Mg3GeZn2O6 (P1)

This crystal was built from Mg3CdZn2O6 (Cm; itself made from ZnO by substitution) by replacing Cd by Hg, then replacing Hg by Ge.

Structure relaxed by PBEsol in the program VASP. Relaxed separately: the machine-learned potential MACE-MPA-0.

Computing times, on virtual CPUs of a shared server
Method | k-points | One run
PBEsol (VASP) | 10×6×4 | 3.4 min on 4 CPUs
MACE-MPA-0 | n/a | under 1 s on 1 CPU
One run is the wall time to compute the 12-atom cell from scratch, at fixed geometry with those k-points, plus any analysis of its bands, orbitals and charges, which differs between methods.

An atom moved by 1.2 Å as the cell relaxed, so its bonds may not be those that it was built with.

data_Mg3GeZn2O6
_symmetry_space_group_name_H-M 'P1'
_symmetry_Int_Tables_number 1
_cell_length_a 3.163
_cell_length_b 5.124
_cell_length_c 8.862
_cell_angle_alpha 90.03
_cell_angle_beta 97.7
_cell_angle_gamma 90.25
loop_
_atom_site_label
_atom_site_fract_x
_atom_site_fract_y
_atom_site_fract_z
O1 0.846 0.8741 0.7664
O2 0.4439 0.3801 0.8998
O3 0.1536 0.8791 0.4335
O4 0.1748 0.3322 0.599
O5 0.4846 0.8878 0.104
O6 0.0387 0.3871 0.2264
Mg1 0.899 0.4875 0.7763
Mg2 0.7125 0.0381 0.5606
Mg3 0.0277 0.9991 0.216
Zn1 0.395 0.9937 0.8857
Zn2 0.4986 0.5024 0.1051
Ge1 0.3257 0.5207 0.4271

Band gap (eV): PBEsol gives 1.44
Formation energy (eV/atom): PBEsol gives −1.982, MACE-MPA-0 gives −2.040
Volume per atom (Å³): PBEsol gives 11.86, MACE-MPA-0 gives 12.67
Bulk modulus (GPa): MACE-MPA-0 gives 93

In PBEsol the gap is indirect; the valence edge is mainly O p and Ge s; the conduction edge is mainly O p, O s and Zn s.

At 0 K, MACE-MPA-0 finds no imaginary vibration in a supercell of 48 atoms.